Relaxed structures: CrB

Superlattices of CrB and VB were built with (001) interfaces. Each has n planes of Cr and then n of V, and n was varied. Each stands free: its atoms and lattice relaxed, so the two kinds of layer share one in-plane lattice. The two pure crystals are given unstrained, in the same structure.

CrB (Cmcm), relaxed in r2SCAN (VASP):
{"group": "Cmcm", "cell": {"a": 2.906, "b": 7.8, "c": 2.903}, "sites": [["B", "4c", 0, 0.435, 0.75], ["Cr", "4c", 0, 0.1456, 0.75]]}

VCrB2 (Amm2), 1 + 1 superlattice, relaxed in r2SCAN (VASP):
{"group": "Amm2", "cell": {"a": 2.928, "b": 2.973, "c": 7.897}, "sites": [["B", "2a", 0, 0, 0.4371], ["B", "2b", 0.5, 0, 0.5641], ["Cr", "2a", 0, 0, 0.1465], ["V", "2b", 0.5, 0, 0.8523]]}

VCrB2 (Amm2), 1 + 1 superlattice, relaxed in PBEsol (VASP):
{"group": "Amm2", "cell": {"a": 2.915, "b": 2.96, "c": 7.87}, "sites": [["B", "2a", 0, 0, 0.4368], ["B", "2b", 0.5, 0, 0.5644], ["Cr", "2a", 0, 0, 0.1463], ["V", "2b", 0.5, 0, 0.8525]]}

VCrB2 (C2/m), 2 + 2 superlattice, relaxed in PBEsol (VASP):
{"group": "C2/m", "cell": {"a": 7.874, "b": 2.955, "c": 5.834, "beta": 90.11}, "sites": [["B", "4i", 0.0627, 0.5, 0.8731], ["B", "4i", 0.0653, 0.5, 0.3774], ["Cr", "4i", 0.1455, 0, 0.6245], ["V", "4i", 0.1485, 0, 0.1271]]}

VCrB2 (Amm2), 3 + 3 superlattice, relaxed in r2SCAN (VASP):
{"group": "Amm2", "cell": {"a": 8.771, "b": 2.971, "c": 7.916}, "sites": [["B", "2a", 0, 0, 0.5661], ["B", "2b", 0.5, 0, 0.4369], ["B", "4c", 0.1642, 0, 0.4364], ["B", "4c", 0.3314, 0, 0.5629], ["Cr", "2a", 0, 0, 0.8545], ["Cr", "4c", 0.1624, 0, 0.1465], ["V", "2b", 0.5, 0, 0.1476], ["V", "4c", 0.3288, 0, 0.8517]]}

VCrB2 (Amm2), 3 + 3 superlattice, relaxed in PBEsol (VASP):
{"group": "Amm2", "cell": {"a": 8.737, "b": 2.956, "c": 7.89}, "sites": [["B", "2a", 0, 0, 0.5665], ["B", "2b", 0.5, 0, 0.437], ["B", "4c", 0.164, 0, 0.436], ["B", "4c", 0.3311, 0, 0.5631], ["Cr", "2a", 0, 0, 0.8549], ["Cr", "4c", 0.1625, 0, 0.1461], ["V", "2b", 0.5, 0, 0.1477], ["V", "4c", 0.3291, 0, 0.8517]]}

VCrB2 (C2/m), 4 + 4 superlattice, relaxed in r2SCAN (VASP):
{"group": "C2/m", "cell": {"a": 7.919, "b": 2.972, "c": 11.687, "beta": 90.05}, "sites": [["B", "4i", 0.0625, 0.5, 0.8097], ["B", "4i", 0.0633, 0.5, 0.0632], ["B", "4i", 0.0645, 0.5, 0.3156], ["B", "4i", 0.0654, 0.5, 0.5618], ["Cr", "4i", 0.1455, 0, 0.4403], ["Cr", "4i", 0.1459, 0, 0.6831], ["V", "4i", 0.1478, 0, 0.9355], ["V", "4i", 0.1487, 0, 0.192]]}

VCrB2 (C2/m), 4 + 4 superlattice, relaxed in PBEsol (VASP):
{"group": "C2/m", "cell": {"a": 7.891, "b": 2.957, "c": 11.645, "beta": 90.04}, "sites": [["B", "4i", 0.0627, 0.5, 0.8095], ["B", "4i", 0.0633, 0.5, 0.0632], ["B", "4i", 0.065, 0.5, 0.3157], ["B", "4i", 0.0657, 0.5, 0.5618], ["Cr", "4i", 0.1452, 0, 0.4402], ["Cr", "4i", 0.1455, 0, 0.6832], ["V", "4i", 0.1478, 0, 0.9355], ["V", "4i", 0.1486, 0, 0.1918]]}
